Crystal record: GdYNi7 (R-3m)

The starting structure is that of Y2Ni7 (R-3m), with the Y on one of its sites replaced by Gd.

Method
VASP relaxed the atoms and the lattice in PBE+U, with PBE PAW potentials (Ni_pv, Y_sv, Gd), a 520 eV cutoff, Gaussian smearing of 0.1 eV, U = 6 eV on Gd f and 6×6×6 k-points along the computed cell's own vectors. The spins are collinear and spin–orbit coupling is left out, so no moment has an orbital part. An atom's moment is the part within a sphere round it, so the atoms' moments needn't add up to the cell's.

Computing times, on virtual CPUs of a shared Intel Xeon server
Method | k-points | Work | Runs | Total CPU time
PBE+U (VASP) | 6×6×6 | 1 cell of 18 atoms, relaxed | 4 | 36 h
A total includes any relaxation, mostly from another method's geometry, and further runs for band edges, spin states, other properties or references, whose cells and meshes can differ.

The PBE+U formation energy is against the pure elements, each relaxed by the same method, and has no fitted corrections. In a test on known compounds, such values lay typically 0.05 eV per atom from measured enthalpies, and over 0.18 in one case of ten. It doesn't show whether the crystal is stable against other compounds.

Structure
The crystal is trigonal (R-3m). Its 18-atom cell in fractional coordinates:
a, b, c = 4.948, 4.948, 12.366 Å; α, β, γ = 101.54°, 101.54°, 60°
Ni 0.2781 0.2781 0.8343
Ni 0.6117 0.6117 0.8351
Ni 0.6103 0.109 0.3296
Ni 0.3883 0.3883 0.1649
Ni 0.5 0.5 0
Ni 0.891 0.3897 0.6704
Ni 0.5 0.5 0.5
Ni 0.109 0.6103 0.3296
Ni 0.7219 0.7219 0.1657
Ni 0.3897 0.891 0.6704
Ni 0.6103 0.6103 0.3296
Ni 0.5 0 0
Ni 0 0.5 0
Ni 0.3897 0.3897 0.6704
Y 0.8527 0.8527 0.5582
Y 0.1473 0.1473 0.4418
Gd 0.0509 0.0509 0.1528
Gd 0.9491 0.9491 0.8472

Spin moments in μB, in the same order of atoms:
PBE+U: −0.28 −0.29 −0.17 −0.29 −0.40 −0.17 −0.09 −0.17 −0.28 −0.17 −0.17 −0.40 −0.40 −0.17 0.06 0.06 6.94 6.94

Results
Net spin moment of the 18-atom cell: PBE+U gives 11.54 μB
Formation energy: PBE+U gives −0.366 eV/atom
Volume: PBE+U gives 14.17 Å³ per atom

In PBE+U the state given has antiparallel spins that don't cancel, and no gap or one of under 0.1 eV. Its spins started with sizes of 1.5 μB on Ni and 7 μB on Gd. The crystal was first relaxed from a start with the spin of Gd opposed to those of the 3d metals, and two other patterns of signs were then tried at that geometry. Both ended with much the same moments as the first. An order that wasn't tried may lie lower. The relaxation kept the symmetry of the atoms and their starting spins. Any distortions of under 0.02 Å were then averaged out.